Relaxed structures: Ba2Ag2In

In Ba2Ag2In, every Ag atom was replaced by Cu, Cd or Au. Each began in the structure of Ba2Ag2In, and the atoms and the lattice relaxed within its symmetry.

Ba2Ag2In (Immm), relaxed in OFR2 (VASP):
{"group": "Immm", "cell": {"a": 4.89, "b": 6.2, "c": 9.98}, "sites": [["Ag", "4g", 0, 0.2661, 0], ["Ba", "4i", 0, 0, 0.2994], ["In", "2b", 0, 0.5, 0.5]]}

Ba2Ag2In (Immm), relaxed in r2SCAN+SOC (our DFT code):
{"group": "Immm", "cell": {"a": 4.949, "b": 6.317, "c": 10.088}, "sites": [["Ag", "4g", 0, 0.2664, 0], ["Ba", "4i", 0, 0, 0.299], ["In", "2b", 0, 0.5, 0.5]]}

Ba2Ag2In (Immm), relaxed in HSE06 (our DFT code):
{"group": "Immm", "cell": {"a": 4.984, "b": 6.388, "c": 10.184}, "sites": [["Ag", "4g", 0, 0.2645, 0], ["Ba", "4i", 0, 0, 0.2994], ["In", "2b", 0, 0.5, 0.5]]}

Ba2Ag2In (Immm), relaxed in HSEsol (our DFT code):
{"group": "Immm", "cell": {"a": 4.928, "b": 6.165, "c": 10.06}, "sites": [["Ag", "4g", 0, 0.2621, 0], ["Ba", "4i", 0, 0, 0.2996], ["In", "2b", 0, 0.5, 0.5]]}

Ba2Cu2In (Immm), relaxed in r2SCAN+SOC (our DFT code):
{"group": "Immm", "cell": {"a": 4.677, "b": 6.034, "c": 9.988}, "sites": [["Ba", "4i", 0, 0, 0.299], ["Cu", "4g", 0, 0.2793, 0], ["In", "2b", 0, 0.5, 0.5]]}

Ba2Cu2In (Immm), relaxed in HSE06 (our DFT code):
{"group": "Immm", "cell": {"a": 4.753, "b": 6.38, "c": 10.081}, "sites": [["Ba", "4i", 0, 0, 0.3116], ["Cu", "4g", 0, 0.2043, 0], ["In", "2b", 0, 0.5, 0.5]]}

Ba2Cu2In (Immm), relaxed in HSEsol (our DFT code):
{"group": "Immm", "cell": {"a": 4.685, "b": 6.232, "c": 9.915}, "sites": [["Ba", "4i", 0, 0, 0.3118], ["Cu", "4g", 0, 0.2059, 0], ["In", "2b", 0, 0.5, 0.5]]}

Ba2Cd2In (Immm), relaxed in PBEsol (our DFT code) (doubtful: two programs disagree under PBEsol):
{"group": "Immm", "cell": {"a": 4.949, "b": 6.311, "c": 10.585}, "sites": [["Ba", "4i", 0, 0, 0.3053], ["Cd", "4g", 0, 0.2594, 0], ["In", "2b", 0, 0.5, 0.5]]}

Ba2Cd2In (Immm), relaxed in r2SCAN+SOC (our DFT code):
{"group": "Immm", "cell": {"a": 5.045, "b": 6.34, "c": 10.853}, "sites": [["Ba", "4i", 0, 0, 0.3052], ["Cd", "4g", 0, 0.2585, 0], ["In", "2b", 0, 0.5, 0.5]]}

Ba2Cd2In (Immm), relaxed in HSE06 (our DFT code):
{"group": "Immm", "cell": {"a": 5.083, "b": 6.426, "c": 10.863}, "sites": [["Ba", "4i", 0, 0, 0.3062], ["Cd", "4g", 0, 0.2584, 0], ["In", "2b", 0, 0.5, 0.5]]}

Ba2Cd2In (Immm), relaxed in HSEsol (our DFT code):
{"group": "Immm", "cell": {"a": 4.982, "b": 6.281, "c": 10.737}, "sites": [["Ba", "4i", 0, 0, 0.3052], ["Cd", "4g", 0, 0.2587, 0], ["In", "2b", 0, 0.5, 0.5]]}

Ba2Au2In (Immm), relaxed in OFR2 (VASP):
{"group": "Immm", "cell": {"a": 4.675, "b": 6.591, "c": 9.622}, "sites": [["Au", "4g", 0, 0.2765, 0], ["Ba", "4i", 0, 0, 0.2974], ["In", "2b", 0, 0.5, 0.5]]}

Ba2Au2In (Immm), relaxed in r2SCAN+SOC (our DFT code):
{"group": "Immm", "cell": {"a": 4.694, "b": 6.666, "c": 9.803}, "sites": [["Au", "4g", 0, 0.2753, 0], ["Ba", "4i", 0, 0, 0.2985], ["In", "2b", 0, 0.5, 0.5]]}

Ba2Au2In (Immm), relaxed in HSE06 (our DFT code):
{"group": "Immm", "cell": {"a": 4.753, "b": 6.666, "c": 9.881}, "sites": [["Au", "4g", 0, 0.2747, 0], ["Ba", "4i", 0, 0, 0.2987], ["In", "2b", 0, 0.5, 0.5]]}

Ba2Au2In (Immm), relaxed in HSEsol (our DFT code):
{"group": "Immm", "cell": {"a": 4.729, "b": 6.453, "c": 9.73}, "sites": [["Au", "4g", 0, 0.273, 0], ["Ba", "4i", 0, 0, 0.2988], ["In", "2b", 0, 0.5, 0.5]]}

Ba2Cu2In (Immm), held on the lattice of Ba2Ag2In, relaxed in r2SCAN (our DFT code) (doubtful: two programs disagree under PBEsol):
{"group": "Immm", "cell": {"a": 4.95, "b": 6.328, "c": 10.084}, "sites": [["Ba", "4i", 0, 0, 0.2961], ["Cu", "4g", 0, 0.2981, 0], ["In", "2b", 0, 0.5, 0.5]]}

Ba2Cu2In (Immm), held on the lattice of Ba2Ag2In, relaxed in PBEsol (our DFT code) (doubtful: two programs disagree under PBEsol):
{"group": "Immm", "cell": {"a": 4.883, "b": 6.14, "c": 9.957}, "sites": [["Ba", "4i", 0, 0, 0.2975], ["Cu", "4g", 0, 0.2905, 0], ["In", "2b", 0, 0.5, 0.5]]}

Ba2Cu2In (Immm), held on the lattice of Ba2Ag2In, relaxed in r2SCAN+SOC (our DFT code):
{"group": "Immm", "cell": {"a": 4.95, "b": 6.316, "c": 10.087}, "sites": [["Ba", "4i", 0, 0, 0.2962], ["Cu", "4g", 0, 0.2977, 0], ["In", "2b", 0, 0.5, 0.5]]}

Ba2Cu2In (Immm), held on the lattice of Ba2Ag2In, relaxed in HSE06 (our DFT code):
{"group": "Immm", "cell": {"a": 4.983, "b": 6.387, "c": 10.186}, "sites": [["Ba", "4i", 0, 0, 0.2976], ["Cu", "4g", 0, 0.2848, 0], ["In", "2b", 0, 0.5, 0.5]]}

Ba2Cu2In (Immm), held on the lattice of Ba2Ag2In, relaxed in HSEsol (our DFT code):
{"group": "Immm", "cell": {"a": 4.929, "b": 6.165, "c": 10.06}, "sites": [["Ba", "4i", 0, 0, 0.2989], ["Cu", "4g", 0, 0.2737, 0], ["In", "2b", 0, 0.5, 0.5]]}
